Relaxed structures: HfTaS2Se2

Biaxial strain was applied to HfTaS2Se2 in the (100) plane. Positive strain is tensile. Indices refer to the conventional cell of the ordered crystal (C2/m). The atoms and the rest of the lattice relaxed, so that the only stress is the imposed one.

HfTaS2Se2 (C2/m), relaxed in rev-vdW-DF2 (VASP):
{"group": "C2/m", "cell": {"a": 13.511, "b": 3.519, "c": 6.124, "beta": 115.21}, "sites": [["Hf", "2d", 0, 0.5, 0.5], ["S", "4i", 0.1198, 0.5, 0.2742], ["Se", "4i", 0.1369, 0, 0.8021], ["Ta", "2a", 0, 0, 0]]}

HfTaS2Se2 (C2/m), -0.75% biaxial strain in the (100) plane, relaxed in r2SCAN+D3(BJ) (VASP):
{"group": "C2/m", "cell": {"a": 13.586, "b": 3.504, "c": 6.102, "beta": 114.94}, "sites": [["Hf", "2d", 0, 0.5, 0.5], ["S", "4i", 0.1178, 0.5, 0.2726], ["Se", "4i", 0.1344, 0, 0.7996], ["Ta", "2a", 0, 0, 0]]}

HfTaS2Se2 (C2/m), -0.75% biaxial strain in the (100) plane, relaxed in rev-vdW-DF2 (VASP):
{"group": "C2/m", "cell": {"a": 13.526, "b": 3.493, "c": 6.078, "beta": 114.97}, "sites": [["Hf", "2d", 0, 0.5, 0.5], ["S", "4i", 0.1204, 0.5, 0.2748], ["Se", "4i", 0.1374, 0, 0.8023], ["Ta", "2a", 0, 0, 0]]}

HfTaS2Se2 (C2/m), -1.5% biaxial strain in the (100) plane, relaxed in r2SCAN+D3(BJ) (VASP):
{"group": "C2/m", "cell": {"a": 13.601, "b": 3.478, "c": 6.056, "beta": 114.71}, "sites": [["Hf", "2d", 0, 0.5, 0.5], ["S", "4i", 0.1183, 0.5, 0.2732], ["Se", "4i", 0.1348, 0, 0.7999], ["Ta", "2a", 0, 0, 0]]}

HfTaS2Se2 (C2/m), -1.5% biaxial strain in the (100) plane, relaxed in rev-vdW-DF2 (VASP):
{"group": "C2/m", "cell": {"a": 13.541, "b": 3.466, "c": 6.032, "beta": 114.73}, "sites": [["Hf", "2d", 0, 0.5, 0.5], ["S", "4i", 0.1209, 0.5, 0.2754], ["Se", "4i", 0.1378, 0, 0.8025], ["Ta", "2a", 0, 0, 0]]}

HfTaS2Se2 (C2/m), -2.25% biaxial strain in the (100) plane, relaxed in r2SCAN+D3(BJ) (VASP):
{"group": "C2/m", "cell": {"a": 13.615, "b": 3.451, "c": 6.01, "beta": 114.47}, "sites": [["Hf", "2d", 0, 0.5, 0.5], ["S", "4i", 0.1189, 0.5, 0.2738], ["Se", "4i", 0.1353, 0, 0.8001], ["Ta", "2a", 0, 0, 0]]}

HfTaS2Se2 (C2/m), -2.25% biaxial strain in the (100) plane, relaxed in rev-vdW-DF2 (VASP):
{"group": "C2/m", "cell": {"a": 13.559, "b": 3.44, "c": 5.986, "beta": 114.51}, "sites": [["Hf", "2d", 0, 0.5, 0.5], ["S", "4i", 0.1215, 0.5, 0.2761], ["Se", "4i", 0.1383, 0, 0.8028], ["Ta", "2a", 0, 0, 0]]}

HfTaS2Se2 (C2/m), -2.25% biaxial strain in the (100) plane, other dimensions held, relaxed in r2SCAN+D3(BJ) (VASP):
{"group": "C2/m", "cell": {"a": 13.518, "b": 3.451, "c": 6.01, "beta": 114.68}, "sites": [["Hf", "2d", 0, 0.5, 0.5], ["S", "4i", 0.1199, 0.5, 0.2748], ["Se", "4i", 0.1363, 0, 0.801], ["Ta", "2a", 0, 0, 0]]}

HfTaS2Se2 (C2/m), -2.25% biaxial strain in the (100) plane, other dimensions held, relaxed in rev-vdW-DF2 (VASP):
{"group": "C2/m", "cell": {"a": 13.456, "b": 3.44, "c": 5.986, "beta": 114.71}, "sites": [["Hf", "2d", 0, 0.5, 0.5], ["S", "4i", 0.1226, 0.5, 0.2771], ["Se", "4i", 0.1394, 0, 0.8037], ["Ta", "2a", 0, 0, 0]]}
